Crystal record: Cs2KCl3 (P-3m1)

Cs2KCl3 was modelled from Cs2KBr3 (P-3m1) by replacing Br by Cl.

How was it computed?
Structure relaxed by HSE06 in the program VASP. Also run on that structure: G0W0@HSE06 (VASP). Relaxed separately: r2SCAN (VASP) and the machine-learned potential PET-MAD-S 1.6.

Computing times, on virtual CPUs of a shared Intel Xeon server
Method | k-points | One run
HSE06 (VASP) | 5×5×2 | 4.4 min on 6 CPUs
r2SCAN (VASP) | 6×6×2 | 2.4 min on 1 CPU
MS0 (VASP) | 6×6×2 | 2 min on 1 CPU
HSE03 (VASP) | 4×4×1 | 2.6 min on 1 CPU
G0W0@HSE06 (VASP) | 3×3×1 | 6.2 min on 12 CPUs
evGW@r2SCAN (VASP) | 3×3×1 | 10 min on 6 CPUs
PET-MAD-S 1.6 | n/a | under 1 s on 1 CPU
One run is the wall time to compute the 6-atom cell from scratch, at fixed geometry with those k-points, plus any analysis of its bands, orbitals and charges, which differs between methods. Semilocal runs correct the energies, forces and stresses of HSE06 (VASP) for a coarse k-mesh, and a single run's time leaves them out.

The G0W0@HSE06 gap is rough, as its basis and k-mesh aren't fully converged.

What does the calculation predict?
Property | Method and value
Band gap (eV) | HSE06 gives 6.16, G0W0@HSE06 gives 7.92, r2SCAN gives 5.50
Formation energy (eV/atom) | HSE06 gives −2.059, r2SCAN gives −2.216, PET-MAD-S 1.6 gives −2.248
Volume per atom (Å³) | HSE06 gives 39.44, r2SCAN gives 38.62, PET-MAD-S 1.6 gives 38.51
Bulk modulus (GPa) | PET-MAD-S 1.6 gives 15
Harmonic-mean electron mass (m_e) | r2SCAN gives 0.430
Shear modulus (GPa) | PET-MAD-S 1.6 gives 8

In HSE06 the gap is direct; the valence edge is mainly Cl p. evGW@r2SCAN tends to overestimate gaps. The self-consistent evGW@r2SCAN in the program VASP gives a band gap of 8.56 eV. Local-orbital LDA in the program SIESTA disagrees on the volume per atom, giving 34.67 Å³.

What is known of its stability?
At 0 K, PBEsol in the program VASP finds no imaginary vibration at the zone centre.

Where are the atoms?
The crystal is trigonal (P-3m1). Its primitive cell in POSCAR format:
Cs2KCl3
1.0
4.7998 0 0
-2.3999 4.1567 0
0 0 11.8609
K Cl Cs
1 3 2
Direct
0 0 0
0 0 0.5
0.3333 0.6667 0.8556
0.6667 0.3333 0.1444
0.3333 0.6667 0.3222
0.6667 0.3333 0.6778

Cs has 6 Cl at 3.48 Å; K has 6 Cl at 3.26 Å.